Relaxed structures: Ge3Si11

In Ge3Si11, every Si atom was replaced by Sn or Pb. Each began in the structure of Ge3Si11, and the atoms and the lattice relaxed within its symmetry.

Ge3Si11 (R3m), relaxed in rev-vdW-DF2 (CP2K):
{"group": "R3m", "cell": {"a": 3.903, "c": 66.882}, "sites": [["Ge", "3a", 0, 0, 0.1788], ["Ge", "3a", 0, 0, 0.3212], ["Ge", "3a", 0, 0, 0.75], ["Si", "3a", 0, 0, 0.0356], ["Si", "3a", 0, 0, 0.0708], ["Si", "3a", 0, 0, 0.2151], ["Si", "3a", 0, 0, 0.3575], ["Si", "3a", 0, 0, 0.4644], ["Si", "3a", 0, 0, 0.4997], ["Si", "3a", 0, 0, 0.6068], ["Si", "3a", 0, 0, 0.642], ["Si", "3a", 0, 0, 0.7863], ["Si", "3a", 0, 0, 0.8932], ["Si", "3a", 0, 0, 0.9286]]}

Ge3Sn11 (R3m), relaxed in PBEsol (our DFT code):
{"group": "R3m", "cell": {"a": 4.498, "c": 77.284}, "sites": [["Ge", "3a", 0, 0, 0.1777], ["Ge", "3a", 0, 0, 0.322], ["Ge", "3a", 0, 0, 0.7499], ["Sn", "3a", 0, 0, 0.0362], ["Sn", "3a", 0, 0, 0.0729], ["Sn", "3a", 0, 0, 0.212], ["Sn", "3a", 0, 0, 0.3563], ["Sn", "3a", 0, 0, 0.4641], ["Sn", "3a", 0, 0, 0.5007], ["Sn", "3a", 0, 0, 0.6084], ["Sn", "3a", 0, 0, 0.645], ["Sn", "3a", 0, 0, 0.7842], ["Sn", "3a", 0, 0, 0.892], ["Sn", "3a", 0, 0, 0.9284]]}

Ge3Sn11 (R3m), relaxed in rev-vdW-DF2 (CP2K):
{"group": "R3m", "cell": {"a": 4.6, "c": 78.97}, "sites": [["Ge", "3a", 0, 0, 0.25], ["Ge", "3a", 0, 0, 0.6779], ["Ge", "3a", 0, 0, 0.8222], ["Sn", "3a", 0, 0, 0.0715], ["Sn", "3a", 0, 0, 0.1081], ["Sn", "3a", 0, 0, 0.2157], ["Sn", "3a", 0, 0, 0.3551], ["Sn", "3a", 0, 0, 0.3917], ["Sn", "3a", 0, 0, 0.4994], ["Sn", "3a", 0, 0, 0.536], ["Sn", "3a", 0, 0, 0.6436], ["Sn", "3a", 0, 0, 0.7878], ["Sn", "3a", 0, 0, 0.9272], ["Sn", "3a", 0, 0, 0.9638]]}

Ge3Pb11 (R3m), unstable to distortion according to a learned potential, relaxed in PBEsol (our DFT code):
{"group": "R3m", "cell": {"a": 4.672, "c": 82.139}, "sites": [["Ge", "3a", 0, 0, 0.1776], ["Ge", "3a", 0, 0, 0.3223], ["Ge", "3a", 0, 0, 0.7499], ["Pb", "3a", 0, 0, 0.0369], ["Pb", "3a", 0, 0, 0.0734], ["Pb", "3a", 0, 0, 0.2108], ["Pb", "3a", 0, 0, 0.3555], ["Pb", "3a", 0, 0, 0.4645], ["Pb", "3a", 0, 0, 0.5011], ["Pb", "3a", 0, 0, 0.6091], ["Pb", "3a", 0, 0, 0.6457], ["Pb", "3a", 0, 0, 0.7831], ["Pb", "3a", 0, 0, 0.892], ["Pb", "3a", 0, 0, 0.9281]]}

Ge3Pb11 (R3m), unstable to distortion according to a learned potential, relaxed in rev-vdW-DF2 (CP2K):
{"group": "R3m", "cell": {"a": 4.797, "c": 83.797}, "sites": [["Ge", "3a", 0, 0, 0.1776], ["Ge", "3a", 0, 0, 0.3222], ["Ge", "3a", 0, 0, 0.7499], ["Pb", "3a", 0, 0, 0.0367], ["Pb", "3a", 0, 0, 0.0734], ["Pb", "3a", 0, 0, 0.2109], ["Pb", "3a", 0, 0, 0.3556], ["Pb", "3a", 0, 0, 0.4644], ["Pb", "3a", 0, 0, 0.5011], ["Pb", "3a", 0, 0, 0.609], ["Pb", "3a", 0, 0, 0.6457], ["Pb", "3a", 0, 0, 0.7832], ["Pb", "3a", 0, 0, 0.8919], ["Pb", "3a", 0, 0, 0.9282]]}
